Relaxed structures from a DFT study of interstitial Fe in Si3N4 (P31c)

They can include metastable forms and reference structures, such as a clean host or a free molecule. Learned potentials proposed many of the starting structures, and made any amorphous part.

A periodic cell (FeN48Si36, charge -1, atomic moments summing to 2.8 μB), relaxed in r2SCAN:
85
Lattice="3.8763 -6.7139 5.6197 -7.7525 0 5.6197 -3.8763 -6.7139 -5.6197" pbc="T T T"
N -3.905 -6.718 -3.953
N -2.69 -8.861 -2.591
N -6.381 -6.64 -2.607
N -2.645 -4.607 -2.588
N -1.692 -11.122 -1.272
N -5.041 -9.336 -1.306
N -1.028 -6.401 -1.257
N -5.576 -4.368 -1.299
N -1.169 -2.646 -1.272
Si -3.585 -8.411 -1.159
N -3.895 -6.705 -1.171
N -8.752 -6.486 -1.191
Si -5.528 -6.094 -1.203
Si -2.57 -5.591 -1.16
Si -1.359 -9.989 0.009
Si -6.106 -9.648 0.034
Si -0.225 -7.274 0.016
Si -5.246 -3.254 -0.016
Si -2.322 -2.878 -0.003
Si -7.908 -7.274 0.058
N -2.607 -8.799 0.198
N -6.319 -6.644 0.21
N -2.669 -4.562 0.214
N -5.25 -8.932 1.364
N -1.2 -10.812 1.54
N -1.029 -7.019 1.538
N -5.037 -4.067 1.526
N -1.707 -2.305 1.53
Si -10.347 -7.849 1.648
Si -2.575 -7.826 1.645
Si -5.46 -7.25 1.58
N -8.78 -7.059 1.583
N -3.843 -6.654 1.645
Si -3.558 -4.976 1.643
Si 0.273 -11.725 1.66
Si -1.676 -0.562 1.653
Fe -7.464 -8.961 2.15
N -3.974 -11.128 2.525
N -7.76 -4.478 2.502
N -0.013 -4.487 2.492
Si -4.206 -12.805 2.84
Si -2.392 -10.524 2.799
Si -5.508 -10.101 2.799
Si -7.969 -6.159 2.839
Si -0.221 -6.176 2.812
Si -6.185 -3.812 2.799
Si 1.554 -3.84 2.822
Si -9.12 -3.448 2.812
Si -1.355 -3.439 2.8
N -2.661 -8.824 3.032
N -6.314 -6.687 3.003
N 1.422 -6.698 3.026
N -2.637 -4.583 3.032
N -6.564 -2.134 3.028
N -6.362 -11.674 3.052
N -1.028 -6.415 4.338
N -5.56 -4.397 4.33
N -5.049 -9.35 4.376
Si -3.592 -8.434 4.441
N -3.88 -6.72 4.443
Si -5.499 -6.141 4.448
Si -2.559 -5.606 4.441
Si -6.414 -12.427 4.536
Si 2.241 -6.149 4.456
Si -7.457 -1.734 4.461
N -0.011 -8.943 5.3
N -7.752 -8.963 5.35
N -3.839 -2.266 5.425
Si -6.179 -9.629 5.632
Si -0.239 -7.26 5.635
Si -5.235 -3.294 5.631
N -2.646 -8.819 5.835
N -6.338 -6.731 5.83
N 1.401 -6.731 5.834
N -2.63 -4.614 5.831
N -6.512 -2.137 5.845
N -6.566 -11.322 5.858
N -5.074 -4.139 7.149
N -5.579 -9.033 7.166
N -1.036 -7.039 7.163
N -3.894 -6.7 7.247
Si -2.584 -7.816 7.259
Si -5.5 -7.287 7.253
Si -3.507 -4.957 7.312
N -3.906 -6.771 10.141

A periodic cell (FeN48Si36, charge +1, atomic moments summing to 3 μB), relaxed in r2SCAN:
85
Lattice="3.8763 -6.7139 5.6197 -7.7525 0 5.6197 -3.8763 -6.7139 -5.6197" pbc="T T T"
N -3.88 -6.715 -3.975
N -2.652 -8.858 -2.585
N -6.331 -6.706 -2.588
N -2.628 -4.609 -2.594
N -1.708 -11.124 -1.267
N -5.035 -9.342 -1.275
N -8.778 -6.401 -1.273
N -1.027 -6.39 -1.267
N -5.558 -4.4 -1.28
N -1.17 -2.616 -1.282
Si -3.565 -8.415 -1.161
N -3.874 -6.718 -1.166
Si -5.5 -6.131 -1.177
Si -2.566 -5.587 -1.16
Si -1.359 -9.991 -0.002
Si -6.174 -9.626 -0.006
Si -0.222 -7.262 -0.002
Si -7.964 -7.248 -0.005
Si -5.227 -3.276 0.002
Si -2.308 -2.89 0.001
N -2.636 -8.832 0.22
N -6.326 -6.727 0.212
N -2.673 -4.577 0.222
N -1.147 -10.79 1.534
N -1.02 -7.045 1.533
N -5.04 -4.097 1.537
N -1.685 -2.319 1.535
Si 0.311 -11.727 1.645
N -5.609 -9.028 1.564
Si -10.34 -7.849 1.635
Si -2.56 -7.84 1.645
Si -5.505 -7.269 1.635
N -8.764 -7.059 1.565
N -3.877 -6.716 1.645
Si -3.567 -5.011 1.643
Si -1.635 -0.585 1.643
Fe -7.756 -8.955 2.401
N -3.862 -11.198 2.492
N -7.757 -4.461 2.492
N -0.016 -4.489 2.491
Si -4.091 -12.886 2.808
Si -2.293 -10.535 2.811
Si -5.193 -10.172 2.827
Si -0.226 -6.18 2.811
Si -7.982 -6.126 2.829
Si 1.539 -3.851 2.828
Si -6.182 -3.815 2.808
Si -9.117 -3.434 2.81
Si -1.363 -3.449 2.807
N -6.513 -11.298 3.034
N -2.677 -8.853 3.028
N -6.347 -6.708 3.034
N 1.423 -6.688 3.027
N -2.643 -4.599 3.031
N -6.539 -2.131 3.032
N -1.03 -6.416 4.341
N -5.575 -4.403 4.346
N -5.023 -9.347 4.352
Si -2.561 -5.605 4.442
Si -7.452 -1.7 4.442
Si -6.441 -12.309 4.459
Si -3.557 -8.418 4.46
N -3.881 -6.72 4.454
Si -5.506 -6.139 4.459
Si 2.239 -6.145 4.46
N -7.755 -8.954 5.236
N -0.003 -8.954 5.314
N -3.879 -2.24 5.364
Si -6.18 -9.611 5.617
Si -0.225 -7.268 5.622
Si -5.251 -3.274 5.614
N -6.546 -11.296 5.84
N -2.629 -8.831 5.842
N -6.332 -6.736 5.841
N 1.418 -6.74 5.843
N -2.665 -4.592 5.831
N -6.523 -2.117 5.831
N -5.591 -9.028 7.151
N -1.032 -7.017 7.156
N -5.016 -4.062 7.184
Si -2.558 -7.839 7.263
Si -5.511 -7.297 7.265
N -3.879 -6.718 7.264
Si -3.544 -5.032 7.254
N -3.88 -6.713 10.073

A periodic cell (FeN48Si36, charge +3, atomic moments summing to 4.7 μB), relaxed in r2SCAN:
85
Lattice="3.8763 -6.7139 5.6197 -7.7525 0 5.6197 -3.8763 -6.7139 -5.6197" pbc="T T T"
N -3.869 -6.717 -3.974
N -2.553 -8.864 -2.567
N -6.323 -6.702 -2.592
N -2.609 -4.623 -2.602
N -1.685 -11.12 -1.288
N -5.009 -9.35 -1.281
N -8.783 -6.378 -1.278
N -1.036 -6.417 -1.29
N -5.555 -4.402 -1.283
N -1.167 -2.613 -1.285
Si -3.553 -8.416 -1.158
N -3.871 -6.726 -1.17
Si -5.5 -6.13 -1.18
Si -2.574 -5.586 -1.163
Si -1.387 -10.015 0.004
Si -6.194 -9.62 -0.045
Si -7.957 -7.272 -0.046
Si -0.226 -7.227 0.005
Si -5.227 -3.277 0
Si -2.306 -2.89 -0.001
N -2.631 -8.838 0.223
N -6.332 -6.73 0.208
N -2.664 -4.584 0.219
N -1.128 -10.771 1.533
N -1.013 -7.071 1.532
N -5.046 -4.112 1.53
N -1.67 -2.317 1.529
Si 0.319 -11.725 1.648
N -5.731 -9.025 1.593
Si -10.343 -7.857 1.619
Si -5.511 -7.264 1.621
N -8.704 -7.17 1.594
N -3.884 -6.725 1.644
Si -3.569 -5.01 1.637
Si -1.635 -0.588 1.637
Si -2.562 -7.848 1.651
N -3.855 -11.206 2.467
N -0.028 -4.491 2.465
N -7.753 -4.449 2.466
Si -4.082 -12.896 2.798
Si -2.288 -10.536 2.815
Si -5.159 -10.174 2.813
Si -0.23 -6.184 2.815
Si -7.997 -6.092 2.811
Si 1.518 -3.886 2.812
Si -6.175 -3.801 2.798
Si -1.379 -3.45 2.797
Si -9.119 -3.427 2.813
Fe -7.785 -8.935 2.972
N -2.696 -8.861 3.022
N 1.426 -6.665 3.019
N -2.645 -4.607 3.028
N -6.544 -2.126 3.028
N -6.551 -11.22 3.052
N -6.397 -6.784 3.051
N -5.038 -9.328 4.331
N -1.035 -6.419 4.338
N -5.593 -4.421 4.34
Si -2.561 -5.606 4.441
Si -7.452 -1.699 4.44
Si -6.446 -12.301 4.461
Si -3.553 -8.413 4.459
N -3.889 -6.719 4.451
Si 2.243 -6.152 4.458
Si -5.511 -6.149 4.462
N -7.758 -8.953 5.108
N -3.878 -2.241 5.25
N -0.002 -8.954 5.322
Si -6.147 -9.623 5.62
Si -0.225 -7.267 5.62
Si -5.233 -3.26 5.575
N -6.544 -11.289 5.84
N -2.638 -8.834 5.84
N -6.339 -6.737 5.842
N 1.42 -6.731 5.84
N -2.664 -4.584 5.828
N -6.515 -2.122 5.828
N -1.04 -7.004 7.149
N -5.621 -9.021 7.15
Si -3.534 -5.029 7.242
N -4.95 -3.954 7.215
Si -2.555 -7.837 7.257
Si -5.516 -7.291 7.269
N -3.883 -6.708 7.265
N -3.875 -6.707 10.07

A periodic cell (FeN48Si36, charge +3, atomic moments summing to 4.7 μB), relaxed in r2SCAN:
85
Lattice="3.8763 -6.7139 5.6197 -7.7525 0 5.6197 -3.8763 -6.7139 -5.6197" pbc="T T T"
N -3.886 -6.737 -3.958
N -2.684 -8.868 -2.574
N -6.345 -6.717 -2.576
N -2.648 -4.606 -2.588
N -1.763 -11.14 -1.267
N -8.799 -6.437 -1.26
N -5.558 -4.417 -1.267
N -5.018 -9.383 -1.249
N -0.965 -6.274 -1.191
Si -5.53 -6.146 -1.156
Si -2.614 -5.594 -1.191
N -1.087 -2.771 -1.198
Si -3.569 -8.432 -1.145
N -3.886 -6.727 -1.146
Si -1.379 -10.023 0.016
Si -6.181 -9.623 0.031
Si -0.246 -7.365 0.015
Si -7.972 -7.266 0.01
Si -5.274 -3.28 -0.001
Si -2.374 -2.818 0.01
N -2.616 -8.819 0.222
N -6.335 -6.743 0.237
Fe -0.247 -4.576 0.237
N -2.527 -4.578 0.258
N -1.178 -10.833 1.54
N -5.566 -9.04 1.549
N -1.056 -7.005 1.525
N -5.011 -4.09 1.534
N -1.697 -2.331 1.541
Si 0.29 -11.748 1.643
N -8.793 -7.057 1.557
Si -10.329 -7.853 1.664
Si -2.594 -7.858 1.661
Si -5.511 -7.313 1.651
N -3.882 -6.713 1.654
Si -3.563 -5.026 1.674
Si -1.64 -0.578 1.665
N -0.027 -4.495 2.331
N -3.889 -11.205 2.526
N -7.754 -4.484 2.466
Si -4.114 -12.892 2.828
Si -2.317 -10.555 2.822
Si -5.24 -10.171 2.827
Si -7.961 -6.164 2.781
Si -0.238 -6.222 2.838
Si -6.186 -3.823 2.789
Si 1.596 -3.818 2.818
Si -9.114 -3.469 2.781
Si -1.403 -3.425 2.848
N -6.524 -11.327 3.05
N -2.668 -8.859 3.044
N -6.341 -6.712 3.041
N 1.399 -6.711 3.046
N -6.55 -2.147 3.038
N -2.643 -4.606 3.053
N -5.054 -9.336 4.356
N -1.027 -6.379 4.36
Si -5.515 -6.166 4.45
N -5.683 -4.416 4.393
Si -6.442 -12.326 4.464
Si -3.58 -8.433 4.463
N -3.893 -6.723 4.471
Si 2.228 -6.158 4.472
Si -2.577 -5.598 4.482
Si -7.413 -1.701 4.457
N -7.763 -9.004 5.29
N -0.046 -8.954 5.284
N -3.87 -2.241 5.307
Si -6.181 -9.65 5.623
Si -0.247 -7.26 5.644
Si -5.184 -3.279 5.638
N 1.416 -6.792 5.842
N -6.552 -11.323 5.856
N -2.66 -8.839 5.855
N -6.403 -6.676 5.869
N -2.699 -4.588 5.854
N -6.549 -2.203 5.877
N -5.602 -9.025 7.165
N -1.047 -7.029 7.166
N -5.044 -4.116 7.16
Si -2.576 -7.839 7.27
Si -5.52 -7.296 7.283
N -3.9 -6.726 7.276
Si -3.564 -5.033 7.287
N -3.895 -6.738 10.091

A periodic cell (FeN48Si36, charge +1, atomic moments summing to 3 μB), relaxed in r2SCAN:
85
Lattice="3.8763 -6.7139 5.6197 -7.7525 0 5.6197 -3.8763 -6.7139 -5.6197" pbc="T T T"
N -3.872 -6.728 -4.005
N -2.676 -8.864 -2.621
N -6.346 -6.721 -2.615
N -2.638 -4.615 -2.617
N -1.681 -11.124 -1.307
N -5.019 -9.36 -1.296
N -8.779 -6.4 -1.295
N -1.029 -6.429 -1.307
N -5.574 -4.417 -1.304
N -1.152 -2.64 -1.305
Si -3.556 -8.43 -1.191
N -3.879 -6.732 -1.195
Si -5.504 -6.153 -1.192
Si -2.559 -5.617 -1.203
Si -1.35 -10 -0.025
Si -6.177 -9.624 -0.034
Si -7.972 -7.272 -0.035
Si -0.223 -7.28 -0.024
Si -5.243 -3.28 -0.043
Si -2.297 -2.925 -0.041
N -2.629 -8.84 0.193
N -6.33 -6.747 0.19
N -2.661 -4.602 0.186
N -1.165 -10.827 1.508
N -5.595 -9.042 1.504
N -8.768 -7.063 1.504
N -1.032 -7.025 1.508
N -5.009 -4.06 1.533
N -1.746 -2.328 1.536
Si 0.311 -11.736 1.613
Si -10.309 -7.854 1.616
Si -2.556 -7.85 1.614
Si -5.513 -7.311 1.615
N -3.881 -6.732 1.616
Si -3.545 -5.042 1.606
Si -1.627 -0.57 1.606
Fe -3.868 -2.259 2.416
N -3.88 -11.188 2.459
N -7.768 -4.505 2.459
N 0.015 -4.496 2.461
Si -4.105 -12.855 2.8
Si -2.306 -10.539 2.779
Si -5.24 -10.163 2.783
Si -7.975 -6.196 2.783
Si -0.211 -6.183 2.779
Si -6.211 -3.863 2.798
Si 1.584 -3.831 2.784
Si -9.113 -3.461 2.777
Si -1.318 -3.469 2.8
N -6.505 -11.334 2.998
N -2.667 -8.855 3.004
N -6.327 -6.702 2.998
N 1.427 -6.714 3.004
N -2.64 -4.593 3.006
N -6.526 -2.157 3.005
N -5.042 -9.343 4.312
N -1.028 -6.412 4.316
N -5.586 -4.424 4.323
Si -6.441 -12.312 4.429
Si -3.573 -8.426 4.418
N -3.88 -6.725 4.425
Si -5.513 -6.156 4.429
Si 2.253 -6.141 4.417
Si -2.566 -5.607 4.43
Si -7.438 -1.711 4.428
N -3.878 -2.253 5.182
N -7.753 -8.965 5.289
N 0.005 -8.966 5.305
Si -6.182 -9.617 5.594
Si -0.21 -7.266 5.58
Si -5.236 -3.291 5.585
N -6.547 -11.304 5.813
N -2.642 -8.843 5.805
N -6.331 -6.752 5.814
N 1.426 -6.74 5.805
N -2.667 -4.595 5.812
N -6.51 -2.13 5.81
N -5.556 -9.044 7.125
N -5.02 -4.081 7.125
Si -2.583 -7.86 7.226
Si -5.509 -7.312 7.234
N -1 -7.086 7.157
N -3.878 -6.724 7.236
Si -3.564 -5.021 7.236
N -3.874 -6.729 10.045

A periodic cell (FeN48Si36, atomic moments summing to 2 μB), relaxed in r2SCAN:
85
Lattice="3.8763 -6.7139 5.6197 -7.7525 0 5.6197 -3.8763 -6.7139 -5.6197" pbc="T T T"
N -3.896 -6.737 -3.968
N -2.65 -8.854 -2.565
N -6.352 -6.683 -2.574
N -2.648 -4.63 -2.591
N -1.717 -11.13 -1.272
N -5.036 -9.385 -1.268
N -8.797 -6.426 -1.261
N -1.051 -6.428 -1.264
N -5.585 -4.415 -1.261
N -1.179 -2.635 -1.284
Si -3.578 -8.446 -1.159
N -3.904 -6.749 -1.163
Si -5.526 -6.147 -1.15
Si -2.594 -5.622 -1.166
Si -1.375 -10.007 0.008
Si -6.186 -9.635 0.008
Si -7.984 -7.284 0.011
Si -0.241 -7.287 0.009
Si -5.242 -3.29 0.014
Si -2.336 -2.926 0.025
N -2.656 -8.854 0.233
N -6.345 -6.751 0.234
N -2.773 -4.615 0.206
Fe -0.225 -3.618 0.595
N -1.179 -10.828 1.543
N -5.586 -9.052 1.543
N -8.788 -7.033 1.545
N -1.048 -7.05 1.543
Si 0.292 -11.747 1.647
N -5.063 -4.106 1.553
N -1.808 -2.285 1.595
Si -2.584 -7.863 1.653
Si -10.32 -7.844 1.665
Si -5.53 -7.321 1.657
N -3.903 -6.746 1.664
Si -3.607 -5.044 1.654
Si -1.662 -0.565 1.66
N -3.895 -11.202 2.508
N -7.767 -4.496 2.515
N -0.006 -4.516 2.487
Si -4.12 -12.887 2.826
Si -2.321 -10.558 2.825
Si -5.244 -10.173 2.821
Si -7.988 -6.183 2.826
Si -0.236 -6.217 2.824
Si -6.2 -3.835 2.827
Si 1.568 -3.827 2.805
Si -9.124 -3.471 2.804
Si -1.391 -3.463 2.805
N -6.515 -11.34 3.039
N -2.682 -8.868 3.043
N -6.348 -6.717 3.045
N 1.406 -6.732 3.042
N -2.652 -4.638 3.028
N -6.556 -2.149 3.039
N -5.056 -9.351 4.352
N -1.036 -6.421 4.357
N -5.569 -4.421 4.353
Si -6.45 -12.325 4.465
Si -3.579 -8.439 4.465
N -3.892 -6.738 4.468
Si -5.52 -6.158 4.464
Si 2.223 -6.147 4.46
Si -2.574 -5.617 4.459
Si -7.458 -1.704 4.451
N -7.775 -8.973 5.315
N -0.021 -8.964 5.311
N -3.874 -2.255 5.309
Si -6.204 -9.625 5.624
Si -0.235 -7.28 5.637
Si -5.22 -3.295 5.631
N -6.565 -11.312 5.846
N 1.401 -6.731 5.85
N -2.679 -4.607 5.844
N -6.48 -2.098 5.831
N -2.651 -8.849 5.851
N -6.348 -6.756 5.85
N -5.587 -9.051 7.156
N -1.044 -7.035 7.167
N -5.021 -4.101 7.169
Si -2.574 -7.855 7.27
Si -5.52 -7.319 7.273
N -3.892 -6.735 7.276
Si -3.565 -5.037 7.273
N -3.898 -6.724 10.086

A periodic cell (FeN48Si36, charge -1, atomic moments summing to 1.1 μB), relaxed in r2SCAN:
85
Lattice="3.8763 -6.7139 5.6197 -7.7525 0 5.6197 -3.8763 -6.7139 -5.6197" pbc="T T T"
N -3.888 -6.736 -3.928
N -2.655 -8.854 -2.571
N -2.648 -4.614 -2.552
N -6.327 -6.746 -2.548
N -1.698 -11.127 -1.253
N -5.023 -9.336 -1.265
N -1.048 -6.411 -1.251
N -5.606 -4.42 -1.252
N -8.758 -6.416 -1.246
N -1.171 -2.626 -1.232
Si -3.555 -8.417 -1.143
N -3.88 -6.721 -1.135
Si -5.517 -6.155 -1.118
Si -2.577 -5.598 -1.125
Si -1.364 -10.004 0.032
Si -6.173 -9.59 0.021
Si -7.946 -7.26 0.042
Si -0.221 -7.277 0.011
Si -5.3 -3.249 -0.001
Si -2.332 -2.891 0.025
N -2.631 -8.827 0.239
N -2.676 -4.576 0.246
N -6.294 -6.782 0.281
N -5.052 -4.07 1.548
N -1.692 -2.317 1.543
N -1.167 -10.809 1.571
N -5.548 -9.084 1.56
N -8.79 -7.013 1.557
N -1.015 -7.024 1.557
Si 0.28 -11.749 1.691
Si -10.314 -7.84 1.662
Si -2.551 -7.838 1.678
N -3.853 -6.697 1.672
Si -3.574 -4.995 1.672
Si -1.635 -0.595 1.671
Si -5.449 -7.357 1.764
N -3.841 -11.277 2.397
N -7.779 -4.451 2.53
N 0.019 -4.468 2.49
Si -4.087 -12.927 2.822
Si -2.337 -10.539 2.834
Si -5.188 -10.286 2.806
Si -0.194 -6.157 2.812
Si -8.017 -6.127 2.832
Si -6.193 -3.814 2.832
Si 1.589 -3.827 2.826
Si -1.329 -3.429 2.813
Si -9.129 -3.443 2.87
N -6.505 -11.401 3.02
N -2.702 -8.858 3.038
N 1.441 -6.694 3.029
N -6.368 -6.591 3.024
N -2.607 -4.56 3.034
N -6.562 -2.129 3.038
Fe -6.012 -8.261 4.094
Si -3.764 -8.356 4.395
N -0.958 -6.356 4.361
N -5.565 -4.375 4.362
Si -6.428 -12.333 4.478
N -4.861 -9.841 4.457
N -3.753 -6.576 4.505
Si 2.248 -6.15 4.469
Si -5.402 -6.115 4.464
Si -2.468 -5.522 4.475
Si -7.445 -1.711 4.471
N -0.027 -8.96 5.311
N -3.872 -2.232 5.337
N -7.761 -8.981 5.356
Si -0.223 -7.271 5.632
Si -5.222 -3.265 5.637
Si -6.13 -9.71 5.702
N -2.691 -8.795 5.804
N -6.329 -6.732 5.837
N -6.594 -11.361 5.889
N 1.429 -6.758 5.858
N -2.622 -4.551 5.874
N -6.508 -2.116 5.859
N -5.594 -9.055 7.223
Si -2.583 -7.854 7.238
N -1.03 -7.061 7.168
N -5.021 -4.093 7.166
Si -5.507 -7.322 7.259
N -3.892 -6.729 7.27
Si -3.559 -5.038 7.255
N -3.88 -6.734 10.102

A periodic cell (FeN48Si36, charge -1, atomic moments summing to 1.1 μB), relaxed in r2SCAN:
85
Lattice="3.8763 -6.7139 5.6197 -7.7525 0 5.6197 -3.8763 -6.7139 -5.6197" pbc="T T T"
N -3.901 -6.721 -4.021
N -2.731 -8.974 -2.665
N -2.591 -4.65 -2.653
N -6.357 -6.718 -2.644
Fe -1.351 -7.777 -1.865
N -1.676 -11.156 -1.317
N -5.03 -9.357 -1.323
N -8.779 -6.415 -1.318
Si -2.477 -5.817 -1.303
N -5.618 -4.404 -1.313
N -1.116 -2.663 -1.322
Si -3.551 -8.369 -1.201
N -4.004 -6.712 -1.17
Si -5.573 -6.131 -1.206
Si -6.166 -9.624 -0.053
Si -2.281 -2.991 -0.066
Si -1.368 -10.022 -0.032
Si -7.975 -7.285 -0.034
Si -0.157 -7.185 -0.02
Si -5.207 -3.301 -0.046
N -2.659 -4.672 0.115
N -2.693 -8.935 0.225
N -6.355 -6.738 0.19
N -1.15 -10.819 1.51
N -5.566 -9.04 1.487
N -1 -7.072 1.504
N -8.732 -6.997 1.509
N -4.982 -4.102 1.489
N -1.683 -2.363 1.477
Si 0.319 -11.74 1.612
Si -2.542 -7.876 1.593
Si -5.471 -7.302 1.573
N -3.841 -6.751 1.592
Si -3.52 -5.053 1.554
Si -1.636 -0.621 1.604
Si -10.297 -7.782 1.686
N -7.686 -4.413 2.332
N -3.883 -11.201 2.447
N -0.01 -4.543 2.449
Si -4.104 -12.89 2.76
Si -2.312 -10.546 2.768
Si -5.226 -10.162 2.765
Si -0.211 -6.218 2.78
Si -7.853 -6.069 2.757
Si 1.563 -3.92 2.76
Si -6.127 -3.808 2.759
Si -9.083 -3.485 2.763
Si -1.34 -3.471 2.773
N -6.228 -6.641 2.949
N -6.501 -11.329 2.981
N -2.66 -8.863 2.998
N 1.445 -6.721 2.991
N -2.616 -4.639 2.973
N -6.485 -2.125 3.011
N -5.035 -9.345 4.303
N -1.012 -6.449 4.308
N -5.553 -4.389 4.311
Si -6.436 -12.318 4.413
Si -3.552 -8.43 4.419
N -3.847 -6.728 4.425
Si 2.26 -6.172 4.424
Si -5.469 -6.126 4.413
N -8.413 -5.981 4.419
Si -2.536 -5.614 4.404
Si -7.409 -1.721 4.433
N 0.028 -8.995 5.249
N -7.777 -8.954 5.26
N -3.869 -2.257 5.283
Si -6.19 -9.608 5.577
Si -0.202 -7.311 5.576
Si -5.229 -3.271 5.602
N -6.56 -11.297 5.785
N -2.61 -8.845 5.801
N -6.243 -6.778 5.804
N 1.428 -6.765 5.798
N -2.647 -4.602 5.794
N -6.475 -2.079 5.834
N -5.579 -9.057 7.12
N -1.014 -7.04 7.1
N -5.03 -4.14 7.108
Si -2.534 -7.857 7.227
Si -5.473 -7.333 7.234
N -3.849 -6.743 7.241
Si -3.547 -5.041 7.212
N -3.865 -6.737 10.037

A periodic cell (FeN48Si36, charge -3, atomic moments summing to 1.1 μB), relaxed in r2SCAN:
85
Lattice="3.8763 -6.7139 5.6197 -7.7525 0 5.6197 -3.8763 -6.7139 -5.6197" pbc="T T T"
N -3.945 -6.708 -3.95
N -2.717 -8.848 -2.574
N -6.374 -6.71 -2.559
N -2.7 -4.587 -2.546
N -1.697 -11.132 -1.267
N -5.074 -9.339 -1.264
N -5.595 -4.394 -1.255
N -3.96 -6.724 -1.189
N -8.799 -6.427 -1.247
N -1.209 -6.398 -1.16
N -1.185 -2.671 -1.234
Si -3.603 -8.41 -1.14
Si -5.571 -6.143 -1.111
Si -2.684 -5.562 -1.086
Si -1.347 -10.004 -0.007
Si -6.212 -9.585 0.043
Si -0.189 -7.219 -0.046
Si -5.221 -3.165 -0.042
Si -2.379 -2.911 0.009
Si -7.999 -7.25 0.086
N -2.623 -8.885 0.195
N -6.364 -6.737 0.275
N -2.81 -4.552 0.276
N -1.168 -10.798 1.542
N -5.556 -9.062 1.541
N -8.918 -6.969 1.529
N -3.752 -6.79 1.485
N -4.918 -3.599 1.534
N -1.752 -2.309 1.542
Si -2.509 -7.861 1.601
N -0.949 -7.098 1.552
Si 0.292 -11.737 1.685
Si -10.382 -7.821 1.66
Si -1.68 -0.583 1.669
Si -5.472 -7.153 1.838
Si -3.814 -5.011 1.782
N -3.883 -11.229 2.515
N -0.022 -4.473 2.499
N -5.313 -5.555 2.596
N -7.773 -4.606 2.569
Si -4.133 -12.914 2.833
Si -2.322 -10.546 2.827
Si -5.235 -10.193 2.777
Si -0.214 -6.176 2.803
Si -6.128 -3.985 2.803
Si 1.543 -3.817 2.837
Si -1.408 -3.453 2.816
Si -9.076 -3.532 2.86
N -6.508 -11.358 3.047
N -2.683 -8.864 3.01
N 1.431 -6.697 3.037
Si -8.006 -6.368 2.952
N -6.643 -2.204 3.022
N -2.664 -4.587 3.06
Fe -6.534 -7.887 3.644
N -5.073 -9.343 4.334
Si -5.452 -6.085 4.278
Si -3.59 -8.354 4.405
N -1 -6.347 4.354
Si -6.455 -12.345 4.475
N -3.803 -6.681 4.533
Si 2.24 -6.152 4.465
Si -2.544 -5.56 4.473
N -5.696 -4.336 4.522
Si -7.469 -1.759 4.457
N 0.006 -8.873 5.14
N -7.728 -8.971 5.285
N -3.917 -2.226 5.389
Si -0.23 -7.241 5.61
Si -6.168 -9.648 5.676
Si -5.282 -3.251 5.703
N -2.669 -8.786 5.777
N -6.283 -6.763 5.838
N -6.572 -11.322 5.859
N 1.403 -6.701 5.866
N -2.671 -4.57 5.876
N -6.569 -2.102 5.883
N -5.551 -9.08 7.19
N -1.043 -7.052 7.158
N -5.03 -4.07 7.231
Si -2.58 -7.907 7.274
Si -5.5 -7.323 7.264
N -3.876 -6.735 7.306
Si -3.581 -5.035 7.275
N -3.896 -6.746 10.105

A periodic cell (FeN48Si36, charge -4), relaxed in r2SCAN:
85
Lattice="3.8763 -6.7139 5.6197 -7.7525 0 5.6197 -3.8763 -6.7139 -5.6197" pbc="T T T"
N -3.938 -6.687 -3.965
N -3.541 -9.011 -2.831
N -6.391 -6.69 -2.595
N -2.645 -4.654 -2.579
Fe -1.329 -7.935 -1.688
N -8.827 -6.41 -1.333
N -1.712 -11.168 -1.201
Si -3.555 -8.349 -1.185
Si -2.53 -5.838 -1.227
N -5.691 -4.391 -1.247
N -1.177 -2.662 -1.244
N -5.1 -9.35 -1.144
N -4.045 -6.681 -1.078
Si -5.608 -6.124 -1.148
N -0.755 -6.013 -1.058
Si -1.435 -9.968 -0.002
Si -6.238 -9.609 0.048
Si -8.037 -7.254 -0.026
Si -5.272 -3.297 0.026
Si -2.367 -2.979 -0.003
Si -0.218 -7.158 0.12
N -6.396 -6.734 0.235
N -2.742 -4.654 0.176
N -2.774 -8.927 0.356
N -8.852 -6.787 1.353
N -1.877 -2.347 1.521
N -1.183 -10.765 1.579
N -5.653 -9.015 1.599
Si -5.538 -7.276 1.645
N -1.046 -7.063 1.637
N -5.04 -4.084 1.571
Si 0.267 -11.736 1.666
Si -2.6 -7.847 1.681
N -3.899 -6.714 1.689
Si -3.534 -5.008 1.661
Si -1.65 -0.628 1.658
Si -10.248 -7.765 1.977
N -3.934 -11.174 2.493
N -7.756 -4.485 2.477
N 0.062 -4.567 2.567
Si -4.136 -12.871 2.786
Si -2.356 -10.519 2.821
Si -5.291 -10.147 2.842
Si -8.035 -6.228 2.809
Si -6.212 -3.844 2.845
Si -9.118 -3.508 2.849
Si -1.158 -3.341 2.833
Si -0.221 -6.18 2.886
Si 1.632 -3.548 2.944
N -6.315 -6.653 3.031
N -2.581 -4.596 3.031
N -6.559 -11.316 3.053
N -2.716 -8.841 3.09
N 1.4 -6.801 3.103
N -6.569 -2.147 3.077
N -5.076 -9.336 4.384
N -1.063 -6.434 4.4
N -5.601 -4.394 4.391
Si -6.48 -12.319 4.479
Si -3.602 -8.402 4.5
N -3.896 -6.7 4.497
Si 2.212 -6.163 4.493
Si -5.539 -6.126 4.485
Si -2.57 -5.561 4.455
Si -7.452 -1.727 4.547
N -0.059 -8.99 5.26
N -7.803 -8.908 5.374
N -3.93 -2.239 5.353
Si -0.247 -7.312 5.633
Si -6.235 -9.6 5.657
Si -5.295 -3.25 5.693
N -6.607 -11.276 5.837
N -2.678 -8.842 5.886
N -6.286 -6.778 5.902
N 1.372 -6.758 5.869
N -2.716 -4.594 5.878
N -6.511 -2.07 5.909
N -5.601 -9.066 7.196
N -1.056 -7.056 7.16
N -5.082 -4.113 7.183
Si -2.586 -7.856 7.315
Si -5.513 -7.335 7.335
N -3.893 -6.733 7.324
Si -3.632 -5.012 7.288
N -3.908 -6.736 10.102
